Relaxed structures: SrAuBi

One point defect at a time was put into SrAuBi: Sr vacancy; Au vacancy; Bi-on-Au antisite. The perfect cell has 24 atoms. Its lattice was held, and the atoms relaxed.

SrAuBi (F-43m), relaxed in GAM (VASP):
{"group": "F-43m", "cell": {"a": 7.393}, "sites": [["Au", "4d", 0.25, 0.25, 0.75], ["Bi", "4b", 0, 0, 0.5], ["Sr", "4a", 0, 0, 0]]}

A neutral Sr vacancy in SrAuBi (F-43m), 24-atom cell, relaxed in r2SCAN (VASP) (doubtful: two programs disagree under PBEsol):
{"group": "F-43m", "cell": {"a": 14.28}, "sites": [["Au", "16e", 0.0967, 0.0967, 0.0967], ["Au", "16e", 0.1288, 0.1288, 0.6288], ["Bi", "4c", 0.25, 0.25, 0.25], ["Bi", "4d", 0.25, 0.25, 0.75], ["Bi", "24f", 0, 0, 0.2464], ["Sr", "4b", 0, 0, 0.5], ["Sr", "24g", 0.0159, 0.25, 0.25]]}

A neutral Sr vacancy in SrAuBi (F-43m), 24-atom cell, relaxed in PBEsol (Quantum ESPRESSO) (doubtful: two programs disagree under PBEsol):
{"group": "F-43m", "cell": {"a": 14.107}, "sites": [["Au", "16e", 0.1059, 0.1059, 0.1059], ["Au", "16e", 0.1267, 0.1267, 0.6267], ["Bi", "4c", 0.25, 0.25, 0.25], ["Bi", "4d", 0.25, 0.25, 0.75], ["Bi", "24f", 0, 0, 0.246], ["Sr", "4b", 0, 0, 0.5], ["Sr", "24g", 0.0099, 0.25, 0.25]]}

A neutral Sr vacancy in SrAuBi (F-43m), 24-atom cell, relaxed in GAM (VASP):
{"group": "F-43m", "cell": {"a": 14.786}, "sites": [["Au", "16e", 0.1072, 0.1072, 0.1072], ["Au", "16e", 0.127, 0.127, 0.627], ["Bi", "4c", 0.25, 0.25, 0.25], ["Bi", "4d", 0.25, 0.25, 0.75], ["Bi", "24f", 0, 0, 0.2464], ["Sr", "4b", 0, 0, 0.5], ["Sr", "24g", 0.0104, 0.25, 0.25]]}

A neutral Au vacancy in SrAuBi (F-43m), 24-atom cell, relaxed in r2SCAN (VASP):
{"group": "F-43m", "cell": {"a": 14.28}, "sites": [["Au", "4c", 0.25, 0.25, 0.25], ["Au", "24f", 0, 0, 0.2586], ["Bi", "16e", 0.1214, 0.1214, 0.8786], ["Bi", "16e", 0.1235, 0.1235, 0.3765], ["Sr", "16e", 0.1227, 0.1227, 0.1227], ["Sr", "16e", 0.1369, 0.1369, 0.6369]]}

A neutral Au vacancy in SrAuBi (F-43m), 24-atom cell, relaxed in PBEsol (Quantum ESPRESSO):
{"group": "F-43m", "cell": {"a": 14.107}, "sites": [["Au", "4c", 0.25, 0.25, 0.25], ["Au", "24f", 0, 0, 0.2565], ["Bi", "16e", 0.1212, 0.1212, 0.8788], ["Bi", "16e", 0.1233, 0.1233, 0.3767], ["Sr", "16e", 0.1236, 0.1236, 0.1236], ["Sr", "16e", 0.1367, 0.1367, 0.6367]]}

A neutral Au vacancy in SrAuBi (F-43m), 24-atom cell, relaxed in GAM (VASP):
{"group": "F-43m", "cell": {"a": 14.786}, "sites": [["Au", "4c", 0.25, 0.25, 0.25], ["Au", "24f", 0, 0, 0.2601], ["Bi", "16e", 0.1232, 0.1232, 0.8768], ["Bi", "16e", 0.1247, 0.1247, 0.3753], ["Sr", "16e", 0.1208, 0.1208, 0.1208], ["Sr", "16e", 0.1365, 0.1365, 0.6365]]}

A neutral Bi-on-Au antisite in SrAuBi (F-43m), 24-atom cell, relaxed in r2SCAN (VASP):
{"group": "F-43m", "cell": {"a": 14.28}, "sites": [["Au", "4c", 0.25, 0.25, 0.25], ["Au", "24f", 0, 0, 0.247], ["Bi", "4d", 0.25, 0.25, 0.75], ["Bi", "16e", 0.1164, 0.1164, 0.8836], ["Bi", "16e", 0.1252, 0.1252, 0.3748], ["Sr", "16e", 0.1191, 0.1191, 0.6191], ["Sr", "16e", 0.1272, 0.1272, 0.1272]]}

A neutral Bi-on-Au antisite in SrAuBi (F-43m), 24-atom cell, relaxed in PBEsol (Quantum ESPRESSO):
{"group": "F-43m", "cell": {"a": 14.107}, "sites": [["Au", "4c", 0.25, 0.25, 0.25], ["Au", "24f", 0, 0, 0.2483], ["Bi", "4d", 0.25, 0.25, 0.75], ["Bi", "16e", 0.1158, 0.1158, 0.8842], ["Bi", "16e", 0.1252, 0.1252, 0.3748], ["Sr", "16e", 0.1195, 0.1195, 0.6195], ["Sr", "16e", 0.1272, 0.1272, 0.1272]]}

A neutral Bi-on-Au antisite in SrAuBi (F-43m), 24-atom cell, relaxed in GAM (VASP):
{"group": "F-43m", "cell": {"a": 14.786}, "sites": [["Au", "4c", 0.25, 0.25, 0.25], ["Au", "24f", 0, 0, 0.2456], ["Bi", "4d", 0.25, 0.25, 0.75], ["Bi", "16e", 0.1178, 0.1178, 0.8822], ["Bi", "16e", 0.1252, 0.1252, 0.3748], ["Sr", "16e", 0.1168, 0.1168, 0.6168], ["Sr", "16e", 0.1271, 0.1271, 0.1271]]}
